Relaxed structures: Ga5Al3Se6S2

One point defect at a time was put into Ga5Al3Se6S2: Al vacancy (site 1 of 3); Al vacancy (site 2 of 3); Se vacancy (site 6 of 6). The perfect cell has 48 atoms. Its lattice was held, and the atoms relaxed.

Ga5Al3Se6S2 (P3m1), relaxed in PBE+D3(BJ) (VASP):
{"group": "P3m1", "cell": {"a": 3.711, "c": 31.837}, "sites": [["Al", "1a", 0, 0, 0.2073], ["Al", "1a", 0, 0, 0.2878], ["Al", "1c", "2/3", "1/3", 0.7869], ["Ga", "1b", "1/3", "2/3", 0.0386], ["Ga", "1b", "1/3", "2/3", 0.463], ["Ga", "1b", "1/3", "2/3", 0.5396], ["Ga", "1b", "1/3", "2/3", 0.9618], ["Ga", "1c", "2/3", "1/3", 0.7086], ["S", "1a", 0, 0, 0.0709], ["S", "1b", "1/3", "2/3", 0.6758], ["Se", "1a", 0, 0, 0.9238], ["Se", "1b", "1/3", "2/3", 0.1701], ["Se", "1b", "1/3", "2/3", 0.3248], ["Se", "1b", "1/3", "2/3", 0.8237], ["Se", "1c", "2/3", "1/3", 0.4249], ["Se", "1c", "2/3", "1/3", 0.5775]]}

A neutral Al vacancy (site 1 of 3) in Ga5Al3Se6S2 (P3m1), 48-atom cell, spin-polarized, relaxed in PBE+D3(BJ) (VASP):
{"group": "P31m", "cell": {"a": 6.427, "c": 31.837}, "sites": [["Al", "2b", "1/3", "2/3", 0.2017], ["Al", "3c", 0, 0.3333, 0.7133], ["Al", "3c", 0, 0.3333, 0.794], ["Ga", "1a", 0, 0, 0.3155], ["Ga", "2b", "1/3", "2/3", 0.2811], ["Ga", "3c", 0, 0.664, 0.4577], ["Ga", "3c", 0, 0.6667, 0.9649], ["Ga", "3c", 0, 0.6667, 0.0419], ["Ga", "3c", 0, 0.667, 0.5345], ["S", "3c", 0, 0.3333, 0.9321], ["S", "3c", 0, 0.6537, 0.3217], ["Se", "1a", 0, 0, 0.4201], ["Se", "1a", 0, 0, 0.5726], ["Se", "2b", "1/3", "2/3", 0.4195], ["Se", "2b", "1/3", "2/3", 0.5725], ["Se", "3c", 0, 0.3335, 0.0795], ["Se", "3c", 0, 0.6667, 0.676], ["Se", "3c", 0, 0.6667, 0.831], ["Se", "3c", 0, 0.6993, 0.1782]]}

A neutral Al vacancy (site 2 of 3) in Ga5Al3Se6S2 (P3m1), 48-atom cell, spin-polarized, relaxed in PBE+D3(BJ) (VASP):
{"group": "P31m", "cell": {"a": 6.427, "c": 31.837}, "sites": [["Al", "1a", 0, 0, 0.7532], ["Al", "2b", "1/3", "2/3", 0.7134], ["Al", "2b", "1/3", "2/3", 0.7936], ["Al", "3c", 0, 0.6667, 0.214], ["Ga", "3c", 0, 0.3331, 0.4696], ["Ga", "3c", 0, 0.3333, 0.5466], ["Ga", "3c", 0, 0.3338, 0.9533], ["Ga", "3c", 0, 0.3343, 0.0305], ["Ga", "3c", 0, 0.6667, 0.2927], ["S", "1a", 0, 0, 0.9211], ["S", "2b", "1/3", "2/3", 0.9205], ["S", "3c", 0, 0.3333, 0.3257], ["Se", "1a", 0, 0, 0.0684], ["Se", "2b", "1/3", "2/3", 0.0688], ["Se", "3c", 0, 0.2915, 0.8157], ["Se", "3c", 0, 0.2918, 0.6911], ["Se", "3c", 0, 0.3333, 0.1769], ["Se", "3c", 0, 0.6663, 0.5849], ["Se", "3c", 0, 0.6665, 0.4315]]}

A neutral Se vacancy (site 6 of 6) in Ga5Al3Se6S2 (P3m1), 48-atom cell, relaxed in PBE+D3(BJ) (VASP):
{"group": "P31m", "cell": {"a": 6.427, "c": 31.837}, "sites": [["Al", "1a", 0, 0, 0.2152], ["Al", "2b", "1/3", "2/3", 0.2158], ["Al", "3c", 0, 0.3328, 0.7114], ["Al", "3c", 0, 0.333, 0.792], ["Ga", "1a", 0, 0, 0.2934], ["Ga", "2b", "1/3", "2/3", 0.2943], ["Ga", "3c", 0, 0.6666, 0.9623], ["Ga", "3c", 0, 0.6667, 0.0393], ["Ga", "3c", 0, 0.6854, 0.5337], ["Ga", "3c", 0, 0.7222, 0.456], ["S", "3c", 0, 0.3333, 0.9299], ["S", "3c", 0, 0.6685, 0.3268], ["Se", "1a", 0, 0, 0.578], ["Se", "2b", "1/3", "2/3", 0.4233], ["Se", "2b", "1/3", "2/3", 0.5684], ["Se", "3c", 0, 0.3333, 0.0773], ["Se", "3c", 0, 0.6658, 0.1787], ["Se", "3c", 0, 0.6659, 0.6743], ["Se", "3c", 0, 0.6665, 0.8292]]}
